Relaxed structures: KNaLi6Pb2O8

In KNaLi6Pb2O8, one Li atom in 12 (site 5 of 6) was replaced by Mg, Ag or Cd. All runs used one cell of 36 atoms, in which the atoms and the lattice relaxed.

Mg substituting for Li (site 5 of 6) in KNaLi6Pb2O8 (P1), 1 in 12, relaxed in r2SCAN:
36
Lattice="-3.824 1.817 6.148 1.9582 -4.0252 6.2745 6.2737 5.9502 -0.1122" pbc="T T T"
Li 0.608 0.886 0.574
Pb 5.313 3.563 1.698
O 0.124 1.665 2.275
O 3.227 2.924 2.642
Li 0.538 -0.252 2.737
Mg 1.68 2.024 3.379
O 5.269 4.833 3.413
O 2.057 0.186 3.885
Pb 3.229 4.347 4.368
K -1.403 1.299 4.601
K 4.745 1.393 4.573
O 1.541 2.919 5.131
Li 0.061 4.291 5.16
Li 6.111 4.318 5.182
O 1.345 -2.893 5.257
Li 1.613 0.907 5.663
O -1.63 3.641 6.018
O 4.403 3.671 6.034
O 0.02 0.139 6.399
O 6.059 0.183 6.405
Li 2.816 2.748 6.706
O 3.087 6.633 7.016
Li -1.676 -0.573 7.189
Li 4.354 -0.498 7.165
O 2.818 0.718 7.182
Na -0.132 2.464 7.486
Na 5.559 2.472 7.778
Pb 1.187 -0.529 7.996
O 2.267 3.523 8.363
O -0.81 -1.183 8.892
Li 2.739 1.685 8.905
Li 3.837 3.929 9.501
O 1.179 0.758 9.702
O 4.277 2.109 9.975
Pb -0.863 0.169 10.601
Li 3.793 2.888 11.733

Mg substituting for Li (site 5 of 6) in KNaLi6Pb2O8 (P1), 1 in 12, relaxed in PBEsol:
36
Lattice="-3.8353 1.8235 6.161 1.9488 -4.0157 6.2713 6.2842 5.9553 -0.1127" pbc="T T T"
Li 0.605 0.895 0.572
Pb 5.312 3.567 1.699
O 0.11 1.658 2.278
O 3.235 2.934 2.639
Li 0.534 -0.255 2.744
Mg 1.673 2.04 3.371
O 5.261 4.852 3.418
O 2.047 0.198 3.888
Pb 3.238 4.349 4.365
K -1.412 1.304 4.605
K 4.749 1.404 4.565
O 1.557 2.95 5.125
O 1.34 -2.89 5.249
Li 0.061 4.302 5.173
Li 6.122 4.335 5.183
Li 1.61 0.908 5.667
O -1.63 3.64 6.035
O 4.404 3.684 6.029
O 0.001 0.155 6.397
O 6.047 0.202 6.395
Li 2.812 2.769 6.714
O 3.079 6.644 7.034
Li -1.696 -0.564 7.194
Li 4.341 -0.483 7.156
O 2.807 0.733 7.194
Na -0.157 2.452 7.519
Na 5.581 2.478 7.777
Pb 1.169 -0.513 8.006
O 2.266 3.532 8.38
O -0.822 -1.176 8.896
Li 2.735 1.692 8.919
Li 3.833 3.95 9.508
O 1.158 0.787 9.713
O 4.275 2.12 9.993
Pb -0.875 0.183 10.609
Li 3.786 2.898 11.746

Ag substituting for Li (site 5 of 6) in KNaLi6Pb2O8 (P1), 1 in 12, relaxed in r2SCAN:
36
Lattice="-3.8231 1.8565 6.1384 2.0027 -3.9688 6.2509 6.3242 5.936 -0.0385" pbc="T T T"
Li 0.558 0.83 0.508
Pb 5.402 3.53 1.748
O -0.245 1.519 2.029
Li 0.569 -0.209 2.733
O 3.408 2.932 2.684
Ag 1.199 2.323 3.406
O 5.371 4.838 3.468
O 2.15 0.156 3.856
Pb 3.373 4.295 4.363
K -1.462 1.286 4.64
K 4.759 1.381 4.621
O 1.424 -2.913 5.179
Li 0.106 4.35 5.249
Li 6.247 4.33 5.197
O 1.73 3.188 5.325
Li 1.677 1.019 5.6
O -1.642 3.677 6.037
O 4.524 3.716 6.034
O 0.08 0.18 6.336
O 6.17 0.23 6.446
Li 2.941 2.808 6.806
O 3.169 6.628 7.05
Li -1.636 -0.544 7.151
Li 4.447 -0.442 7.225
O 2.881 0.754 7.183
Na 5.871 2.575 7.772
Na -0.483 2.554 7.852
Pb 1.209 -0.419 7.963
O 2.449 3.596 8.46
O -0.768 -1.062 8.862
Li 2.843 1.72 8.95
Li 3.993 3.955 9.531
O 1.233 0.831 9.709
O 4.44 2.078 10.014
Pb -0.807 0.234 10.595
Li 3.89 2.904 11.733

Ag substituting for Li (site 5 of 6) in KNaLi6Pb2O8 (P1), 1 in 12, relaxed in PBEsol:
36
Lattice="-3.8359 1.8666 6.1569 1.981 -3.9686 6.2454 6.3215 5.9528 -0.0487" pbc="T T T"
Li 0.57 0.842 0.505
Pb 5.387 3.55 1.744
O -0.213 1.53 2.04
Li 0.565 -0.205 2.742
O 3.393 2.94 2.675
Ag 1.164 2.332 3.432
O 5.35 4.873 3.46
O 2.131 0.174 3.859
Pb 3.36 4.312 4.347
K 4.749 1.403 4.61
K -1.478 1.289 4.664
O 1.409 -2.915 5.17
Li 6.234 4.351 5.195
O 1.714 3.19 5.293
Li 0.091 4.367 5.25
Li 1.659 1.002 5.601
O -1.641 3.682 6.045
O 4.503 3.728 6.027
O 0.057 0.167 6.335
O 6.137 0.238 6.42
Li 2.916 2.828 6.796
O 3.147 6.656 7.067
Li -1.661 -0.546 7.158
Li 4.409 -0.44 7.216
O 2.855 0.774 7.188
Na 5.857 2.589 7.775
Na -0.499 2.571 7.896
Pb 1.189 -0.4 7.98
O 2.425 3.615 8.455
O -0.778 -1.067 8.873
Li 2.817 1.74 8.953
Li 3.965 3.983 9.53
O 1.185 0.885 9.708
O 4.407 2.109 10.017
Pb -0.834 0.25 10.601
Li 3.859 2.92 11.738

Cd substituting for Li (site 5 of 6) in KNaLi6Pb2O8 (P1), 1 in 12, relaxed in r2SCAN:
36
Lattice="-3.8234 1.8086 6.1334 2.0002 -4.0438 6.2975 6.349 5.9913 -0.0854" pbc="T T T"
Li 0.575 0.843 0.545
Pb 5.407 3.569 1.706
O -0.179 1.539 2.143
Li 0.586 -0.325 2.739
O 3.369 2.998 2.669
Cd 1.5 2.157 3.307
O 5.39 4.84 3.446
O 2.093 0.123 3.918
Pb 3.362 4.375 4.407
K -1.452 1.277 4.604
K 4.772 1.377 4.589
Li 0.105 4.344 5.209
Li 6.243 4.329 5.183
O 1.4 -2.944 5.268
O 1.65 3.071 5.293
Li 1.678 0.931 5.67
O -1.625 3.653 6.067
O 4.531 3.7 6.058
O 0.038 0.199 6.382
O 6.163 0.207 6.451
Li 2.95 2.771 6.782
O 3.171 6.627 6.994
Li -1.651 -0.573 7.182
Li 4.459 -0.447 7.203
O 2.869 0.692 7.209
Na -0.104 2.503 7.478
Na 5.851 2.54 7.791
Pb 1.175 -0.511 7.979
O 2.374 3.531 8.424
O -0.809 -1.146 8.893
Li 2.846 1.65 8.948
Li 3.953 3.935 9.522
O 1.278 0.684 9.756
O 4.418 2.078 10.009
Pb -0.806 0.137 10.648
Li 3.882 2.875 11.745

Cd substituting for Li (site 5 of 6) in KNaLi6Pb2O8 (P1), 1 in 12, relaxed in PBEsol:
36
Lattice="-3.834 1.8099 6.1377 1.9916 -4.0417 6.2916 6.3562 5.9951 -0.0919" pbc="T T T"
Li 0.583 0.853 0.545
Pb 5.405 3.572 1.698
O -0.173 1.538 2.152
Li 0.585 -0.33 2.745
O 3.367 2.998 2.665
Cd 1.502 2.158 3.306
O 5.381 4.854 3.439
O 2.084 0.126 3.917
Pb 3.363 4.379 4.397
K -1.455 1.276 4.601
K 4.772 1.387 4.577
Li 6.249 4.34 5.177
Li 0.102 4.351 5.204
O 1.399 -2.937 5.262
O 1.657 3.09 5.274
Li 1.67 0.919 5.664
O 4.53 3.701 6.047
O -1.622 3.649 6.065
O 0.022 0.198 6.375
O 6.147 0.22 6.436
Li 2.943 2.782 6.775
O 3.163 6.631 6.995
Li -1.667 -0.574 7.18
Li 4.444 -0.447 7.194
O 2.856 0.699 7.207
Na -0.126 2.488 7.503
Na 5.848 2.528 7.78
Pb 1.164 -0.507 7.98
O 2.367 3.534 8.424
O -0.817 -1.151 8.889
Li 2.838 1.65 8.947
Li 3.945 3.947 9.515
O 1.249 0.713 9.75
O 4.409 2.086 10.007
Pb -0.814 0.14 10.642
Li 3.875 2.877 11.74
